Relaxed structures: Nb17ReN18

A second Re atom was put on Nb sites at different distances from the first, in Re-doped NbN. All runs used one cell of 36 atoms, in which the atoms and the lattice relaxed.

Nb17ReN18 (R3m), relaxed in r2SCAN:
{"group": "R3m", "cell": {"a": 8.877, "c": 16.799}, "sites": [["N", "9b", 0.2153, 0.1076, 0.946], ["N", "9b", 0.2157, 0.1078, 0.1094], ["N", "9b", 0.2216, 0.4432, 0.444], ["N", "9b", 0.2217, 0.4434, 0.2784], ["N", "9b", 0.2219, 0.4438, 0.9445], ["N", "9b", 0.222, 0.4441, 0.111], ["Nb", "3a", 0, 0, 0.3612], ["Nb", "3a", 0, 0, 0.6945], ["Nb", "9b", 0.1099, 0.555, 0.8615], ["Nb", "9b", 0.1105, 0.5553, 0.5272], ["Nb", "9b", 0.1111, 0.2222, 0.5279], ["Nb", "18c", 0.0014, 0.3344, 0.6944], ["Re", "3a", 0, 0, 0.0279]]}

Nb17ReN18 (R3m), relaxed in PBEsol:
{"group": "R3m", "cell": {"a": 8.844, "c": 16.581}, "sites": [["N", "9b", 0.2152, 0.1076, 0.9458], ["N", "9b", 0.2156, 0.1078, 0.1095], ["N", "9b", 0.2216, 0.4431, 0.4441], ["N", "9b", 0.2217, 0.4435, 0.2784], ["N", "9b", 0.222, 0.444, 0.9444], ["N", "9b", 0.2221, 0.4442, 0.111], ["Nb", "3a", 0, 0, 0.3612], ["Nb", "3a", 0, 0, 0.6945], ["Nb", "9b", 0.1098, 0.5549, 0.8615], ["Nb", "9b", 0.1104, 0.5552, 0.5271], ["Nb", "9b", 0.1111, 0.5556, 0.1947], ["Nb", "18c", 0.0013, 0.3345, 0.6944], ["Re", "3a", 0, 0, 0.0279]]}

Nb8ReN9 (Cm), close pair, relaxed in r2SCAN:
{"group": "Cm", "cell": {"a": 12.295, "b": 8.873, "c": 7.579, "beta": 112.94}, "sites": [["N", "2a", 0.0001, 0.5, 0.8338], ["N", "2a", 0.0003, 0, 0.336], ["N", "2a", 0.1649, 0, 0.1559], ["N", "2a", 0.1667, 0.5, 0.6678], ["N", "2a", 0.3275, 0, 0.995], ["N", "2a", 0.3354, 0.5, 0.5006], ["N", "4b", 0.0044, 0.1671, 0.8386], ["N", "4b", 0.1666, 0.3304, 0.1625], ["N", "4b", 0.1685, 0.1674, 0.6743], ["N", "4b", 0.3311, 0.331, 0.999], ["N", "4b", 0.3338, 0.1659, 0.4988], ["N", "4b", 0.4994, 0.1658, 0.3342], ["Nb", "2a", 0.0304, 0, 0.6441], ["Nb", "2a", 0.1388, 0.5, 0.3619], ["Nb", "2a", 0.1949, 0.5, 0.9731], ["Nb", "2a", 0.3054, 0, 0.6924], ["Nb", "2a", 0.3583, 0, 0.3001], ["Nb", "2a", 0.4719, 0.5, 0.028], ["Nb", "4b", 0.0277, 0.3324, 0.6388], ["Nb", "4b", 0.1387, 0.1667, 0.3615], ["Nb", "4b", 0.3058, 0.3342, 0.6934], ["Nb", "4b", 0.3606, 0.3332, 0.3045], ["Nb", "4b", 0.4721, 0.166, 0.0288], ["Re", "4b", 0.194, 0.1695, 0.9711]]}

Nb8ReN9 (Cm), close pair, relaxed in PBEsol:
{"group": "Cm", "cell": {"a": 12.147, "b": 8.848, "c": 7.51, "beta": 112.4}, "sites": [["N", "2a", 0.0005, 0, 0.3354], ["N", "2a", 0.1651, 0, 0.157], ["N", "2a", 0.1667, 0.5, 0.6673], ["N", "2a", 0.3281, 0, 0.9958], ["N", "2a", 0.3349, 0.5, 0.5004], ["N", "2a", 0.4998, 0, 0.8336], ["N", "4b", 0.0042, 0.167, 0.8387], ["N", "4b", 0.1664, 0.3302, 0.1621], ["N", "4b", 0.1685, 0.1672, 0.6741], ["N", "4b", 0.3309, 0.3309, 0.9985], ["N", "4b", 0.3337, 0.166, 0.4992], ["N", "4b", 0.4998, 0.166, 0.3342], ["Nb", "2a", 0.0301, 0, 0.6436], ["Nb", "2a", 0.139, 0.5, 0.3614], ["Nb", "2a", 0.1945, 0.5, 0.9724], ["Nb", "2a", 0.3053, 0, 0.6923], ["Nb", "2a", 0.3589, 0, 0.301], ["Nb", "2a", 0.4715, 0.5, 0.028], ["Nb", "4b", 0.0281, 0.3325, 0.6394], ["Nb", "4b", 0.1388, 0.1666, 0.3615], ["Nb", "4b", 0.3058, 0.3343, 0.6935], ["Nb", "4b", 0.3606, 0.333, 0.3044], ["Nb", "4b", 0.472, 0.166, 0.0289], ["Re", "4b", 0.1941, 0.1678, 0.9715]]}

Nb8ReN9 (Cm), middle pair, relaxed in r2SCAN:
{"group": "Cm", "cell": {"a": 12.321, "b": 8.855, "c": 7.568, "beta": 112.72}, "sites": [["N", "2a", 0.1662, 0, 0.1663], ["N", "2a", 0.1667, 0.5, 0.6667], ["N", "2a", 0.3335, 0.5, 0.4985], ["N", "2a", 0.3361, 0, 0.0094], ["N", "2a", 0.4972, 0.5, 0.3241], ["N", "2a", 0.4998, 0, 0.8349], ["N", "4b", 0.0002, 0.1627, 0.8369], ["N", "4b", 0.1667, 0.3323, 0.1667], ["N", "4b", 0.1667, 0.1674, "2/3"], ["N", "4b", 0.3331, 0.1626, 0.4963], ["N", "4b", 0.3349, 0.3361, 0.0011], ["N", "4b", 0.4985, 0.164, 0.3323], ["Nb", "2a", 0.0279, 0, 0.6378], ["Nb", "2a", 0.14, 0.5, 0.3618], ["Nb", "2a", 0.1934, 0.5, 0.9715], ["Nb", "2a", 0.3054, 0, 0.6955], ["Nb", "4b", 0.0276, 0.3334, 0.6383], ["Nb", "4b", 0.1379, 0.1647, 0.3584], ["Nb", "4b", 0.1954, 0.1648, 0.9749], ["Nb", "4b", 0.3058, 0.3333, 0.6951], ["Nb", "4b", 0.3614, 0.331, 0.3068], ["Nb", "4b", 0.4719, 0.169, 0.0266], ["Re", "2a", 0.3656, 0, 0.3091], ["Re", "2a", 0.4678, 0.5, 0.0244]]}

Nb8ReN9 (Cm), middle pair, relaxed in PBEsol:
{"group": "Cm", "cell": {"a": 12.172, "b": 8.829, "c": 7.504, "beta": 112.21}, "sites": [["N", "2a", 0.1662, 0, 0.1662], ["N", "2a", 0.1667, 0.5, 0.6667], ["N", "2a", 0.3335, 0.5, 0.4985], ["N", "2a", 0.3361, 0, 0.0093], ["N", "2a", 0.4973, 0.5, 0.3242], ["N", "2a", 0.4999, 0, 0.8348], ["N", "4b", 0.0004, 0.1628, 0.8369], ["N", "4b", 0.1667, 0.3326, 0.1667], ["N", "4b", 0.1667, 0.1676, 0.6667], ["N", "4b", 0.333, 0.1627, 0.4964], ["N", "4b", 0.3349, 0.336, 0.001], ["N", "4b", 0.4985, 0.1641, 0.3324], ["Nb", "2a", 0.028, 0, 0.6377], ["Nb", "2a", 0.1399, 0.5, 0.362], ["Nb", "2a", 0.1935, 0.5, 0.9714], ["Nb", "2a", 0.3053, 0, 0.6957], ["Nb", "4b", 0.0275, 0.3335, 0.6384], ["Nb", "4b", 0.1378, 0.1649, 0.3585], ["Nb", "4b", 0.1955, 0.165, 0.9748], ["Nb", "4b", 0.3059, 0.3335, 0.695], ["Nb", "4b", 0.3613, 0.331, 0.3066], ["Nb", "4b", 0.472, 0.169, 0.0268], ["Re", "2a", 0.3653, 0, 0.3091], ["Re", "2a", 0.4682, 0.5, 0.0244]]}

Nb8ReN9 (R3m), far pair, relaxed in r2SCAN:
{"group": "R3m", "cell": {"a": 8.867, "c": 16.768}, "sites": [["N", "9b", 0.216, 0.108, 0.2789], ["N", "9b", 0.2163, 0.1082, 0.4431], ["N", "9b", 0.217, 0.1085, 0.9463], ["N", "9b", 0.2173, 0.1087, 0.1094], ["N", "9b", 0.2215, 0.443, 0.2785], ["N", "9b", 0.2216, 0.4431, 0.4438], ["Nb", "3a", 0, 0, 0.6945], ["Nb", "9b", 0.1093, 0.5547, 0.861], ["Nb", "9b", 0.11, 0.555, 0.195], ["Nb", "9b", 0.1105, 0.5553, 0.5273], ["Nb", "18c", 0.0004, 0.3348, 0.6944], ["Re", "3a", 0, 0, 0.0277], ["Re", "3a", 0, 0, 0.3613]]}

Nb8ReN9 (R3m), far pair, relaxed in PBEsol:
{"group": "R3m", "cell": {"a": 8.84, "c": 16.536}, "sites": [["N", "9b", 0.2161, 0.1081, 0.9454], ["N", "9b", 0.2162, 0.1081, 0.1098], ["N", "9b", 0.2172, 0.1086, 0.6128], ["N", "9b", 0.2176, 0.1088, 0.7762], ["N", "9b", 0.2216, 0.4431, 0.1107], ["N", "9b", 0.2216, 0.4431, 0.945], ["Nb", "3a", 0, 0, 0.3613], ["Nb", "9b", 0.1092, 0.5546, 0.5275], ["Nb", "9b", 0.1099, 0.555, 0.8617], ["Nb", "9b", 0.1104, 0.5552, 0.194], ["Nb", "18c", 0.0003, 0.3348, 0.3611], ["Re", "3a", 0, 0, 0.0278], ["Re", "3a", 0, 0, 0.6943]]}
